Relaxed structures: Ba2CaPd3Bi4

One point defect at a time was put into Ba2CaPd3Bi4: Pd vacancy (5-fold site); Bi vacancy (site 3 of 3). The perfect cell has 30 atoms. Its lattice was held, and the atoms relaxed.

A neutral Pd vacancy (5-fold site) in Ba2CaPd3Bi4 (P-4m2), 30-atom cell, relaxed in r2SCAN:
29
Lattice="-4.8641 4.8641 0 -4.8641 -9.7282 0 0 0 12.1487" pbc="T T T"
Pd -7.238 -7.297 -0.001
Pd -7.354 -2.431 -0.001
Pd -2.432 -2.432 0.006
Ca -4.864 0 0.006
Bi -7.296 -4.864 1.839
Bi -2.426 -4.849 1.873
Bi -2.438 -0.015 1.873
Ba -4.864 -7.296 3.115
Ba -4.876 -2.441 3.201
Ba -4.852 2.441 3.201
Pd -7.296 -4.864 4.655
Pd -2.446 -4.876 4.689
Pd -2.418 0.012 4.689
Bi -7.267 -7.27 6.079
Bi -4.888 -4.9 6.089
Bi -9.704 -4.828 6.089
Bi -7.325 -2.458 6.079
Bi -2.432 -2.432 6.056
Bi -4.864 0 6.061
Pd -4.87 -2.444 7.487
Pd -4.858 2.444 7.487
Ba -7.298 -0.01 8.931
Ba -2.43 0.01 8.931
Ba -7.296 -4.864 8.975
Bi -4.864 -7.296 10.312
Bi -4.841 -2.42 10.284
Bi -4.887 2.42 10.284
Ca -4.846 -4.855 12.141
Ca -0.018 -0.009 12.141

A neutral Pd vacancy (5-fold site) in Ba2CaPd3Bi4 (P-4m2), 30-atom cell, relaxed in PBEsol:
29
Lattice="-4.8067 4.8067 0 -4.8067 -9.6134 0 0 0 11.9983" pbc="T T T"
Pd -2.403 -2.403 0.014
Ca -4.807 0 0.013
Bi -7.21 -4.807 1.812
Bi -2.406 -4.79 1.846
Bi -2.4 -0.017 1.846
Ba -4.807 -7.21 3.103
Ba -4.823 -2.416 3.156
Ba -4.79 2.416 3.156
Pd -7.21 -4.807 4.588
Pd -2.425 -4.824 4.614
Pd -2.382 0.017 4.614
Bi -4.786 -9.571 6.037
Bi -7.173 -7.189 6.026
Bi -4.827 -4.849 6.037
Bi -7.247 -2.424 6.026
Bi -2.403 -2.403 5.983
Bi -4.807 0 5.986
Pd -4.813 -2.411 7.429
Pd -4.8 2.411 7.429
Ba -7.189 0.008 8.831
Ba -2.425 -0.008 8.831
Ba -7.21 -4.807 8.864
Bi -4.807 -7.21 10.062
Bi -4.79 -2.412 10.189
Bi -4.823 2.412 10.189
Ca -4.821 -9.549 11.974
Pd -7.152 -7.208 11.965
Ca -4.792 -4.871 11.974
Pd -7.268 -2.405 11.965

A neutral Bi vacancy (site 3 of 3) in Ba2CaPd3Bi4 (P-4m2), 30-atom cell, relaxed in r2SCAN:
29
Lattice="-4.8641 4.8641 0 -4.8641 -9.7282 0 0 0 12.1487" pbc="T T T"
Pd -7.16 -2.434 0.268
Pd -2.568 2.434 0.268
Bi -2.505 -4.847 1.784
Bi -2.36 -0.018 1.784
Bi -7.296 -4.864 1.858
Ba -4.862 -2.444 3.128
Ba -4.866 2.444 3.128
Ba -4.864 -7.296 3.292
Pd -2.439 -4.862 4.609
Pd -2.425 -0.002 4.609
Pd -7.296 -4.864 4.678
Bi -4.864 0 6.045
Bi -4.84 -4.825 6.098
Bi -7.258 -2.408 6.084
Bi -2.432 -2.432 6.062
Bi -0.024 -0.039 6.098
Bi -2.47 2.408 6.084
Pd -4.864 -7.296 7.327
Pd -4.837 -2.391 7.556
Pd -4.891 2.391 7.556
Ba -7.296 -4.864 8.796
Ba -2.528 -0.073 8.938
Ba -7.201 0.073 8.938
Bi -4.93 -2.631 10.423
Bi -4.798 2.631 10.423
Ca -4.805 -9.218 12.022
Ca -4.923 -5.374 12.022
Pd -2.432 -2.432 12.087
Ca -4.864 0 12.116

A neutral Bi vacancy (site 3 of 3) in Ba2CaPd3Bi4 (P-4m2), 30-atom cell, relaxed in PBEsol:
29
Lattice="-4.8067 4.8067 0 -4.8067 -9.6134 0 0 0 11.9983" pbc="T T T"
Pd -7.043 -2.406 0.253
Pd -2.571 2.406 0.253
Bi -2.497 -4.777 1.749
Bi -2.31 -0.029 1.749
Bi -7.21 -4.807 1.82
Ba -4.813 -2.408 3.086
Ba -4.801 2.408 3.086
Ba -4.807 -7.21 3.241
Pd -2.416 -4.805 4.532
Pd -2.391 -0.002 4.532
Pd -7.21 -4.807 4.596
Bi -4.788 -4.78 6.029
Bi -7.186 -2.382 6.017
Bi -2.403 -2.403 5.989
Bi -4.807 0 5.967
Bi -0.018 -0.027 6.029
Bi -2.428 2.382 6.017
Pd -4.807 -7.21 7.341
Pd -4.784 -2.367 7.49
Pd -4.829 2.367 7.49
Ba -7.21 -4.807 8.701
Ba -2.499 -0.054 8.831
Ba -7.115 0.054 8.831
Bi -4.846 -2.607 10.31
Bi -4.767 2.607 10.31
Ca -4.741 -9.055 11.82
Ca -4.872 -5.365 11.82
Pd -2.403 -2.403 11.95
Ca -4.807 0 11.968
